Relaxed structures: Sr2Ir

In Sr2Ir, a fraction x of the Ir atoms was replaced by Ru. Every composition used one cell of 12 atoms with 4 of these sites, and the atoms and the lattice relaxed.

Sr2Ir (Fm-3m), relaxed in OFR2 (VASP):
{"group": "Fm-3m", "cell": {"a": 7.164}, "sites": [["Ir", "4a", 0, 0, 0], ["Sr", "8c", 0.25, 0.25, 0.25]]}

Sr2Ir (Fm-3m), relaxed in BLYP (SIESTA):
{"group": "Fm-3m", "cell": {"a": 7.288}, "sites": [["Ir", "4a", 0, 0, 0], ["Sr", "8c", 0.25, 0.25, 0.25]]}

Sr8RuIr3 (Pm-3m), relaxed in OFR2 (VASP):
{"group": "Pm-3m", "cell": {"a": 7.174}, "sites": [["Ir", "3c", 0, 0.5, 0.5], ["Ru", "1a", 0, 0, 0], ["Sr", "8g", 0.2507, 0.2507, 0.2507]]}

Sr8RuIr3 (Pm-3m), relaxed in HSE06 (our DFT code):
{"group": "Pm-3m", "cell": {"a": 7.243}, "sites": [["Ir", "3c", 0, 0.5, 0.5], ["Ru", "1a", 0, 0, 0], ["Sr", "8g", 0.2503, 0.2503, 0.2503]]}

Sr4IrRu (P4/mmm), relaxed in r2SCAN (our DFT code):
{"group": "P4/mmm", "cell": {"a": 5.107, "c": 7.224}, "sites": [["Ir", "1a", 0, 0, 0], ["Ru", "1d", 0.5, 0.5, 0.5], ["Sr", "4i", 0, 0.5, 0.2493]]}

Sr4IrRu (P4/mmm), relaxed in PBEsol (our DFT code):
{"group": "P4/mmm", "cell": {"a": 5.04, "c": 7.129}, "sites": [["Ir", "1a", 0, 0, 0], ["Ru", "1d", 0.5, 0.5, 0.5], ["Sr", "4i", 0, 0.5, 0.2494]]}

Sr4IrRu (P4/mmm), relaxed in OFR2 (VASP):
{"group": "P4/mmm", "cell": {"a": 5.075, "c": 7.177}, "sites": [["Ir", "1a", 0, 0, 0], ["Ru", "1d", 0.5, 0.5, 0.5], ["Sr", "4i", 0, 0.5, 0.2492]]}

Sr4IrRu (P4/mmm), relaxed in HSE06 (our DFT code):
{"group": "P4/mmm", "cell": {"a": 5.12, "c": 7.237}, "sites": [["Ir", "1a", 0, 0, 0], ["Ru", "1d", 0.5, 0.5, 0.5], ["Sr", "4i", 0, 0.5, 0.2502]]}

Sr4IrRu (P4/mmm), relaxed in BLYP (SIESTA):
{"group": "P4/mmm", "cell": {"a": 5.144, "c": 7.271}, "sites": [["Ir", "1a", 0, 0, 0], ["Ru", "1d", 0.5, 0.5, 0.5], ["Sr", "4i", 0, 0.5, 0.2506]]}

Sr8IrRu3 (Pm-3m), relaxed in PBEsol (our DFT code):
{"group": "Pm-3m", "cell": {"a": 7.122}, "sites": [["Ir", "1a", 0, 0, 0], ["Ru", "3c", 0, 0.5, 0.5], ["Sr", "8g", 0.2499, 0.2499, 0.2499]]}

Sr8IrRu3 (Pm-3m), relaxed in OFR2 (VASP):
{"group": "Pm-3m", "cell": {"a": 7.174}, "sites": [["Ir", "1a", 0, 0, 0], ["Ru", "3c", 0, 0.5, 0.5], ["Sr", "8g", 0.2498, 0.2498, 0.2498]]}

Sr8IrRu3 (Pm-3m), relaxed in HSE06 (our DFT code):
{"group": "Pm-3m", "cell": {"a": 7.226}, "sites": [["Ir", "1a", 0, 0, 0], ["Ru", "3c", 0, 0.5, 0.5], ["Sr", "8g", 0.2506, 0.2506, 0.2506]]}

Sr2Ru (Fm-3m), relaxed in r2SCAN (our DFT code):
{"group": "Fm-3m", "cell": {"a": 7.218}, "sites": [["Ru", "4a", 0, 0, 0], ["Sr", "8c", 0.25, 0.25, 0.25]]}

Sr2Ru (Fm-3m), relaxed in PBEsol (our DFT code):
{"group": "Fm-3m", "cell": {"a": 7.117}, "sites": [["Ru", "4a", 0, 0, 0], ["Sr", "8c", 0.25, 0.25, 0.25]]}

Sr2Ru (Fm-3m), relaxed in OFR2 (VASP):
{"group": "Fm-3m", "cell": {"a": 7.177}, "sites": [["Ru", "4a", 0, 0, 0], ["Sr", "8c", 0.25, 0.25, 0.25]]}

Sr2Ru (Fm-3m), relaxed in HSE06 (our DFT code):
{"group": "Fm-3m", "cell": {"a": 7.218}, "sites": [["Ru", "4a", 0, 0, 0], ["Sr", "8c", 0.25, 0.25, 0.25]]}

Sr2Ru (Fm-3m), relaxed in BLYP (SIESTA):
{"group": "Fm-3m", "cell": {"a": 7.264}, "sites": [["Ru", "4a", 0, 0, 0], ["Sr", "8c", 0.25, 0.25, 0.25]]}
